Hexagonal Gd5CoTl3 from first principles

The starting structure is that of Ho5CuPb3 (P63/mcm), with Ho replaced by Gd, Cu replaced by Co, and Pb replaced by Tl.

VASP relaxed the atoms and the lattice in PBE+U, with PBE PAW potentials (Co, Gd, Tl_d), a 520 eV cutoff, Gaussian smearing of 0.1 eV, U = 6 eV on Gd f and 3×3×4 k-points along the computed cell's own vectors. The spins are collinear and spin–orbit coupling is left out, so no moment has an orbital part. An atom's moment is the part within a sphere round it, so the atoms' moments needn't add up to the cell's. In a test, such moments on V to Ni lay typically 0.2 to 0.4 μB from measured ordered moments. In a test, a search of spin orders like the one below ended with antiparallel spins for three in four known antiferromagnets, and with parallel ones for seven in eight ferromagnets.

Computing times, on virtual CPUs of a shared server
Method | k-points | Work | Runs | Total CPU time
PBE+U (VASP) | 3×3×4 | 1 cell of 18 atoms, relaxed | 4 | 44 h
A total includes any relaxation, mostly from another method's geometry, and further runs for band edges, spin states, other properties or references, whose cells and meshes can differ.

The PBE+U formation energy is against the pure elements, each relaxed by the same method, and has no fitted corrections. In a test on known compounds, such values lay typically 0.05 eV per atom from measured enthalpies, and over 0.18 in one case of ten. It doesn't show whether the crystal is stable against other compounds.

Net spin moment of the 18-atom cell: PBE+U gives 74.51 μB
Formation energy: PBE+U gives −0.290 eV/atom
Volume: PBE+U gives 27.84 Å³ per atom

In PBE+U the state given has antiparallel spins that don't cancel, and no gap or one of under 0.1 eV. Its spins started with sizes of 2.5 μB on Co and 7 μB on Gd. The crystal was first relaxed from a start with the spin of Gd opposed to those of the 3d metals, and two other patterns of signs were then tried at that geometry. The first state is the one given. The nearest other had antiparallel spins that don't cancel, with a net moment of 44.49 μB for this cell, and lay 14 meV per atom of Co or Gd above it. An order that wasn't tried may lie lower. The relaxation kept the symmetry of the atoms and their starting spins. Any distortions of under 0.02 Å were then averaged out.

The crystal is hexagonal, P63/mcm (No. 193), with a = 9.450 Å, c = 6.480 Å. These and the sites are of the conventional cell, and the computed one has 18 atoms.

Element | Site | Position | Spin moment in PBE+U (μB)
Co | 2b | 0, 0, 0 | −0.78
Gd | 6g | 0, 0.2348, 3/4 | 7.03
Gd | 4d | 1/3, 2/3, 0 | 7.05
Tl | 6g | 0, 0.4047, 1/4 | 0.01